Relaxed structures: WTeMoO9

Shear strain was applied to WTeMoO9 between [0001] and [1-100]. The strain is the decrease of the right angle between them, in hundredths of a radian. Only the atoms relaxed in the strained cells.

WTeMoO9 (P3m1), +1.5% shear strain between [0001] and [1-100], relaxed in PBEsol (VASP):
{"group": "Cm", "cell": {"a": 9.289, "b": 5.363, "c": 6.564, "beta": 90.86}, "sites": [["Mo", "2a", 0.0055, 0, 0.9961], ["O", "2a", 0.161, 0, 0.1679], ["O", "2a", 0.3345, 0.5, 0.8358], ["O", "2a", 0.4995, 0, 0.5047], ["O", "4b", 0.0835, 0.2515, 0.8355], ["O", "4b", 0.248, 0.2484, 0.4982], ["O", "4b", 0.4139, 0.2486, 0.1659], ["Te", "2a", 0.1702, 0.5, 0.6649], ["W", "2a", 0.3385, 0, 0.3315]]}

WTeMoO9 (P3m1), +3% shear strain between [0001] and [1-100], relaxed in PBEsol (VASP):
{"group": "Cm", "cell": {"a": 9.29, "b": 5.363, "c": 6.565, "beta": 91.72}, "sites": [["Mo", "2a", 0.0066, 0, 0.9933], ["O", "2a", 0.16, 0, 0.1695], ["O", "2a", 0.3343, 0.5, 0.8368], ["O", "2a", 0.498, 0, 0.5081], ["O", "4b", 0.0842, 0.2518, 0.8362], ["O", "4b", 0.2477, 0.2479, 0.498], ["O", "4b", 0.4137, 0.2479, 0.166], ["Te", "2a", 0.1709, 0.5, 0.6626], ["W", "2a", 0.339, 0, 0.3292]]}

WTeMoO9 (P3m1), +4.5% shear strain between [0001] and [1-100], relaxed in PBEsol (VASP):
{"group": "Cm", "cell": {"a": 9.291, "b": 5.363, "c": 6.566, "beta": 92.58}, "sites": [["Mo", "2a", 0.0089, 0, 0.9892], ["O", "2a", 0.1594, 0, 0.1706], ["O", "2a", 0.3336, 0.5, 0.8386], ["O", "2a", 0.4945, 0, 0.5157], ["O", "4b", 0.0852, 0.2519, 0.8367], ["O", "4b", 0.246, 0.2473, 0.4968], ["O", "4b", 0.4143, 0.2472, 0.1669], ["Te", "2a", 0.1721, 0.5, 0.659], ["W", "2a", 0.3404, 0, 0.3261]]}
